Computed properties of Ru8SiGe7 (R3)

This crystal was derived from RuSi (P213) by replacing 87.5% of the Si by Ge in an ordered pattern.

Method
HSE06: hybrid DFT, gave the structure
r2SCAN: meta-GGA DFT, relaxed for itself
MACE-MPA-0: machine-learned potential, relaxed for itself

Computing times, on virtual CPUs of a shared AMD EPYC server
Method | k-points | One run
HSE06 | 5×5×5 | 82 s on 8 CPUs
r2SCAN | 5×5×5 | 2 min on 1 CPU
PBE0 | 3×3×3 | 87 s on 2 CPUs
MACE-MPA-0 | n/a | under 1 s on 1 CPU
One run is the wall time to compute the 16-atom cell from scratch, at fixed geometry with those k-points, plus any analysis of its bands, orbitals and charges, which differs between methods.

Structure
The crystal is trigonal (R3). Its primitive cell in POSCAR format:
Ru8SiGe7
1.0
4.8197 0 4.8197
0 4.8197 4.8197
-4.7995 0.0202 4.7995
Ge Si Ru
7 1 8
Direct
0.2054 0.4147 0.7927
0.7065 0.4125 0.2948
0.2067 0.5866 0.12
0.7073 0.0872 0.7927
0.2073 0.0862 0.2948
0.881 0.9117 0.2948
0.3799 0.9128 0.7927
0.7076 0.5849 0.6227
0.0573 0.127 0.9354
0.5607 0.1193 0.4397
0.0604 0.8793 0.6811
0.5629 0.8742 0.1886
0.5624 0.3803 0.9354
0.059 0.3803 0.4397
0.32 0.621 0.4397
0.8157 0.6219 0.9354

Properties
Property | HSE06 | r2SCAN | MACE-MPA-0
Band gap (eV) | 0.62 | 0.19 | n/a
Formation energy (eV/atom) | −0.504 | −0.310 | −0.333
Volume per atom (Å³) | 13.91 | 14.14 | 14.46
Bulk modulus (GPa) | n/a | n/a | 172
Shear modulus (GPa) | n/a | n/a | 90

In HSE06 the gap is indirect. PBE0 typically makes a semiconductor's gap 0.5 eV too wide. The hybrid PBE0 in a DFT program disagrees on the band gap, giving 1.26 eV.

Stability
At 0 K, PBEsol in a DFT program finds no imaginary vibration at the zone centre. Its HSE06 energy of mixing from RuSi and RuGe in the P213 structure is +6 meV/atom.